WCoPt (Imm2)

The starting structure is a calculated one from the Alexandria database (agm003159352).

How was it computed?
We optimised the atoms and lattice with plane-wave r2SCAN in our DFT code, keeping the symmetry. We then ran the hybrid HSE06 (our DFT code) and LDA+SOC (VASP) on the result. For comparison we relaxed it with PBEsol (our DFT code).

Computing times, on virtual CPUs of a shared AMD EPYC server
Method | k-points | One run
r2SCAN (our DFT code) | 14×14×14 | 1.7 min on 1 CPU
r2SCAN (VASP) | 14×14×14 | not given
PBEsol (our DFT code) | 14×14×14 | 66 s on 1 CPU
LDA+SOC (VASP) | 14×14×14 | not given
r2SCAN-L (VASP) | 14×14×14 | not given
r2SCAN+rVV10 (VASP) | 14×14×14 | not given
mBEEF (VASP) | 14×14×14 | not given
HSE06 (our DFT code) | 13×13×13 | 70 s on 8 CPUs
One run is the wall time to compute the 3-atom cell from scratch, at fixed geometry with those k-points, plus any analysis of its bands, orbitals and charges, which differs between methods.

The properties listed below are for a state with no moment on Co. The Fermi velocity is from interpolated bands, which at times puts it 10 to 20% too low. HSE06 tends to make a metal's bands too wide and its moments too large, so a GGA is often nearer to measurement. The density of states is a broadened average over interpolated bands, and can be 20% or more from the value at the Fermi level itself.

What does the calculation predict?
Property | Method and value
Formation energy (eV/atom) | r2SCAN gives −0.053, PBEsol gives −0.182
Volume per atom (Å³) | r2SCAN gives 13.64, PBEsol gives 13.48
Bulk modulus (GPa) | PBEsol gives 309
Density of states at E_F (states/eV per atom) | r2SCAN gives 0.71, HSE06 gives 0.46, PBEsol gives 0.78, LDA+SOC gives 0.83
Shear modulus (GPa) | PBEsol gives 136
Debye temperature from elasticity (K) | PBEsol gives 385
Highest phonon at Γ (cm⁻¹) | PBEsol gives 233
Mean Fermi velocity (10⁵ m/s) | r2SCAN gives 4.3, HSE06 gives 6.5, PBEsol gives 4.0

It has no band gap in r2SCAN, and the states at the Fermi level are mainly Co d and W d. It has none in HSE06 either. The force field EAM has no result, as it relaxes the parent to another structure.

What is known of its stability?
At 0 K, PBEsol finds no imaginary vibration at the zone centre.

Where are the atoms?
The crystal is orthorhombic (Imm2). Its primitive cell in extended XYZ format, in Å:
3
Lattice="-2.7021 0 0 0 3.7024 0 1.351 -1.8512 -4.0904" pbc="T T T"
Co -1.351 1.851 -1.229
W 0 0 -0.005
Pt 0 0 -2.638